Relaxed structures: PbBiPO5

In PbBiPO5, a fraction x of the P atoms was replaced by As. Every composition used one cell of 16 atoms with 2 of these sites, and the atoms and the lattice relaxed.

PbBiPO5 (P-1), relaxed in HSE06:
{"group": "P-1", "cell": {"a": 5.987, "b": 6.994, "c": 7.015, "alpha": 106.34, "beta": 108.97, "gamma": 102.52}, "sites": [["Bi", "2i", 0.382, 0.7327, 0.9445], ["O", "2i", 0.0093, 0.2316, 0.6249], ["O", "2i", 0.0564, 0.4242, 0.2178], ["O", "2i", 0.2612, 0.992, 0.9561], ["O", "2i", 0.3514, 0.6759, 0.5974], ["O", "2i", 0.3646, 0.7755, 0.2869], ["P", "2i", 0.1886, 0.6612, 0.3693], ["Pb", "2i", 0.1579, 0.1168, 0.3266]]}

PbBiPO5 (P-1), relaxed in PBEsol:
{"group": "P-1", "cell": {"a": 5.85, "b": 6.924, "c": 6.994, "alpha": 107.0, "beta": 108.64, "gamma": 101.94}, "sites": [["Bi", "2i", 0.3844, 0.7283, 0.9456], ["O", "2i", 0.0278, 0.2443, 0.6429], ["O", "2i", 0.0667, 0.416, 0.2031], ["O", "2i", 0.2596, 0.9974, 0.9662], ["O", "2i", 0.3466, 0.6718, 0.5934], ["O", "2i", 0.3759, 0.7824, 0.2912], ["P", "2i", 0.1863, 0.6565, 0.3617], ["Pb", "2i", 0.1659, 0.1137, 0.3235]]}

PbBiPO5 (P-1), relaxed in r2SCAN:
{"group": "P-1", "cell": {"a": 5.894, "b": 6.939, "c": 6.992, "alpha": 106.98, "beta": 108.67, "gamma": 102.01}, "sites": [["Bi", "2i", 0.3862, 0.7293, 0.9464], ["O", "2i", 0.0211, 0.2383, 0.6394], ["O", "2i", 0.0618, 0.42, 0.2023], ["O", "2i", 0.2604, 0.9941, 0.962], ["O", "2i", 0.3413, 0.6695, 0.5912], ["O", "2i", 0.3737, 0.781, 0.2907], ["P", "2i", 0.186, 0.6581, 0.3615], ["Pb", "2i", 0.1634, 0.118, 0.3257]]}

PbBiPO5 (P-1), relaxed in r2SCAN+rVV10:
{"group": "P-1", "cell": {"a": 5.772, "b": 6.88, "c": 6.963, "alpha": 107.67, "beta": 108.76, "gamma": 101.01}, "sites": [["Bi", "2i", 0.3935, 0.7275, 0.9481], ["O", "2i", 0.0365, 0.2435, 0.6568], ["O", "2i", 0.0645, 0.416, 0.1909], ["O", "2i", 0.2596, 0.9952, 0.9675], ["O", "2i", 0.3298, 0.6677, 0.5866], ["O", "2i", 0.378, 0.7825, 0.2916], ["P", "2i", 0.1804, 0.6553, 0.3532], ["Pb", "2i", 0.167, 0.1196, 0.3259]]}

Pb2Bi2AsPO10 (P1), relaxed in PBEsol:
16
Lattice="5.8881 0.0005 -0.0023 -1.4122 6.8595 0.0379 -2.3158 -2.5418 6.152" pbc="T T T"
O 4.268 -0.079 0.228
Bi 3.087 1.676 0.304
O -0.664 2.284 1.144
O 0.47 4.776 1.853
Pb 0.039 -0.013 2.045
O 3.689 4.347 2.245
As -0.687 3.583 2.252
O 2.459 1.229 2.496
O -0.195 2.966 3.755
O -1.691 0.002 3.944
P 2.836 0.74 3.922
Pb 2.092 4.367 4.235
O 1.714 -0.252 4.367
O 2.891 1.973 4.878
Bi -0.932 2.587 5.893
O -2.094 4.361 5.94

Pb2Bi2AsPO10 (P1), relaxed in r2SCAN:
16
Lattice="5.9404 -0.0053 0.0065 -1.4314 6.87 0.0352 -2.3247 -2.5434 6.1483" pbc="T T T"
O 4.285 -0.077 0.268
Bi 3.109 1.669 0.308
O -0.702 2.314 1.144
O 0.464 4.773 1.84
Pb 0.001 0.009 2.068
As -0.69 3.6 2.249
O 3.755 4.374 2.282
O 2.502 1.236 2.512
O -0.216 2.962 3.736
O -1.727 -0.016 3.92
P 2.865 0.729 3.926
Pb 2.143 4.346 4.228
O 1.746 -0.249 4.373
O 2.944 1.947 4.885
Bi -0.926 2.594 5.888
O -2.078 4.36 5.892

Pb2Bi2AsPO10 (P1), relaxed in r2SCAN+rVV10:
16
Lattice="5.7995 0.0497 0.003 -1.3342 6.8249 0.0057 -2.296 -2.5801 6.1066" pbc="T T T"
O 4.208 -0.026 0.213
Bi 3.006 1.708 0.285
O -0.606 2.29 1.042
O 0.512 4.754 1.812
Pb 0.038 0.011 2.04
As -0.658 3.568 2.15
O 3.645 4.388 2.109
O 2.517 1.243 2.52
O -0.25 2.931 3.657
P 2.817 0.731 3.949
O -1.636 -0.064 4.007
Pb 2.102 4.319 4.17
O 1.676 -0.257 4.329
O 2.839 1.938 4.921
Bi -0.835 2.533 5.839
O -2.022 4.288 5.88

PbBiAsO5 (P-1), relaxed in PBEsol:
{"group": "P-1", "cell": {"a": 5.902, "b": 7.092, "c": 7.107, "alpha": 105.9, "beta": 110.13, "gamma": 100.81}, "sites": [["As", "2i", 0.1795, 0.6555, 0.3615], ["Bi", "2i", 0.4044, 0.7402, 0.9606], ["O", "2i", 0.0469, 0.2273, 0.6423], ["O", "2i", 0.0473, 0.4038, 0.1889], ["O", "2i", 0.2595, 0.9921, 0.9606], ["O", "2i", 0.358, 0.6597, 0.6094], ["O", "2i", 0.3884, 0.796, 0.2948], ["Pb", "2i", 0.1643, 0.1158, 0.3233]]}

PbBiAsO5 (P-1), relaxed in r2SCAN:
{"group": "P-1", "cell": {"a": 5.968, "b": 7.104, "c": 7.111, "alpha": 105.87, "beta": 109.88, "gamma": 101.3}, "sites": [["As", "2i", 0.1826, 0.6572, 0.362], ["Bi", "2i", 0.4035, 0.7402, 0.9591], ["O", "2i", 0.0356, 0.2231, 0.6358], ["O", "2i", 0.0451, 0.4076, 0.1895], ["O", "2i", 0.261, 0.9886, 0.9521], ["O", "2i", 0.3543, 0.6577, 0.6064], ["O", "2i", 0.3869, 0.7948, 0.2927], ["Pb", "2i", 0.1582, 0.1201, 0.3262]]}

PbBiAsO5 (P-1), relaxed in r2SCAN+rVV10:
{"group": "P-1", "cell": {"a": 5.763, "b": 7.037, "c": 7.081, "alpha": 107.32, "beta": 110.28, "gamma": 99.07}, "sites": [["As", "2i", 0.1678, 0.6529, 0.3464], ["Bi", "2i", 0.4173, 0.7392, 0.9633], ["O", "2i", 0.048, 0.4009, 0.1719], ["O", "2i", 0.0687, 0.2309, 0.6691], ["O", "2i", 0.2602, 0.9929, 0.9707], ["O", "2i", 0.3322, 0.6602, 0.5994], ["O", "2i", 0.389, 0.795, 0.294], ["Pb", "2i", 0.168, 0.1206, 0.3231]]}
